Relaxed structures: TaNbC2

One point defect at a time was put into TaNbC2: C vacancy (next to 3 Nb and 2 Ta); Ta vacancy; Ta interstitial. The perfect cell has 32 atoms. Its lattice was held, and the atoms relaxed.

A neutral C vacancy (next to 3 Nb and 2 Ta) in TaNbC2 (P-6m2), 32-atom cell, relaxed in PBEsol (Quantum ESPRESSO):
{"group": "P-6m2", "cell": {"a": 7.366, "c": 8.779}, "sites": [["C", "1b", 0, 0, 0.5], ["C", "2h", "1/3", "2/3", 0.2502], ["C", "3j", 0.5043, 0.0086, 0], ["C", "3k", 0.5004, 0.0008, 0.5], ["C", "6n", 0.3279, 0.1639, 0.2491], ["Nb", "1c", "1/3", "2/3", 0], ["Nb", "1d", "1/3", "2/3", 0.5], ["Nb", "3j", 0.3262, 0.1631, 0], ["Nb", "3k", 0.3384, 0.1692, 0.5], ["Ta", "2g", 0, 0, 0.2632], ["Ta", "6n", 0.5005, 0.0009, 0.2486]]}

A neutral Ta vacancy in TaNbC2 (P-6m2), 32-atom cell, relaxed in PBEsol (Quantum ESPRESSO):
{"group": "P-6m2", "cell": {"a": 7.366, "c": 8.779}, "sites": [["C", "1c", "1/3", "2/3", 0], ["C", "1d", "1/3", "2/3", 0.5], ["C", "2g", 0, 0, 0.2475], ["C", "3j", 0.3512, 0.1756, 0], ["C", "3k", 0.3287, 0.1643, 0.5], ["C", "6n", 0.0011, 0.5005, 0.2497], ["Nb", "2h", "1/3", "2/3", 0.249], ["Nb", "6n", 0.328, 0.164, 0.2474], ["Ta", "1b", 0, 0, 0.5], ["Ta", "3j", 0.5012, 0.0024, 0], ["Ta", "3k", 0.5013, 0.0026, 0.5]]}

A neutral Ta interstitial in TaNbC2 (P-6m2), 32-atom cell, relaxed in PBEsol (Quantum ESPRESSO):
{"group": "P3m1", "cell": {"a": 7.366, "c": 8.779}, "sites": [["C", "1b", "1/3", "2/3", 0.0227], ["C", "1b", "1/3", "2/3", 0.5208], ["C", "1c", "2/3", "1/3", 0.2852], ["C", "1c", "2/3", "1/3", 0.7869], ["C", "3d", 0.1634, 0.3267, 0.2746], ["C", "3d", 0.1674, 0.3348, 0.7729], ["C", "3d", 0.3274, 0.1637, 0.0325], ["C", "3d", 0.3352, 0.1676, 0.5348], ["Nb", "1c", "2/3", "1/3", 0.034], ["Nb", "1c", "2/3", "1/3", 0.5395], ["Nb", "3d", 0.166, 0.332, 0.5275], ["Nb", "3d", 0.1767, 0.3534, 0.0156], ["Ta", "1a", 0, 0, 0.1524], ["Ta", "1b", "1/3", "2/3", 0.2747], ["Ta", "1b", "1/3", "2/3", 0.7675], ["Ta", "3d", 0.3325, 0.1663, 0.7804], ["Ta", "3d", 0.3524, 0.1762, 0.2917]]}
